Relaxed structures: Ge3Si3N8

One point defect at a time was put into Ge3Si3N8: Si-on-N antisite (site 8 of 8); Si-on-Ge antisite (site 1 of 3). The perfect cell has 28 atoms. Its lattice was held, and the atoms relaxed.

A neutral Si-on-N antisite (site 8 of 8) in Ge3Si3N8 (Pm), 28-atom cell, spin-polarized, relaxed in LDA (VASP):
28
Lattice="0 5.9587 0 3.8922 0 6.7401 3.9173 2.9794 -6.7546" pbc="T T T"
N 2.74 4.42 -4.321
N 2.74 7.498 -4.321
Si 3.538 5.959 -3.999
Si 3.618 2.979 -3.904
N 6.254 4.398 -2.322
N 3.867 5.959 -2.311
N 6.254 7.52 -2.322
N 3.932 2.979 -2.222
Si 5.517 5.959 -1.938
Si 5.525 2.979 -1.601
Ge 2.505 2.979 -1.124
Ge 2.512 5.959 -1.122
N 2.511 1.49 -0.134
N 2.511 4.468 -0.134
Si 6.506 5.959 0.048
N 5.434 2.979 0.169
Si 5.336 4.41 1.194
Si 5.336 7.507 1.194
Ge 2.178 1.483 1.651
Ge 2.178 4.476 1.651
N 1.199 5.959 1.99
N 1.257 2.979 2.133
N 3.922 1.516 2.186
N 3.922 4.443 2.186
Ge 4.119 1.478 3.984
Ge 4.119 4.481 3.984
N 4.904 2.979 4.585
N 4.899 5.959 4.617

A neutral Si-on-Ge antisite (site 1 of 3) in Ge3Si3N8 (Pm), 28-atom cell, relaxed in LDA (VASP):
28
Lattice="0 5.9587 0 3.8922 0 6.7401 3.9173 2.9794 -6.7546" pbc="T T T"
N 2.836 4.469 -4.507
N 2.836 7.449 -4.507
Si 3.65 2.979 -4.011
Si 3.645 5.959 -3.995
N 3.971 2.979 -2.31
N 3.909 5.959 -2.265
N 6.334 4.47 -2.02
N 6.334 7.447 -2.02
Si 5.536 2.979 -1.567
Si 5.517 5.959 -1.563
Ge 2.557 2.979 -1.178
Si 2.54 5.959 -1.196
N 2.53 1.428 -0.236
N 2.53 4.531 -0.236
N 5.36 2.979 0.19
N 5.38 5.959 0.193
Si 5.335 4.471 1.151
Si 5.335 7.446 1.151
Ge 2.237 1.481 1.565
Ge 2.237 4.477 1.565
N 1.307 2.979 2.022
N 1.308 5.959 2.034
N 3.948 1.484 2.2
N 3.948 4.474 2.2
Ge 4.121 1.483 4.017
Ge 4.121 4.476 4.017
N 4.962 2.979 4.537
N 5.008 5.959 4.565
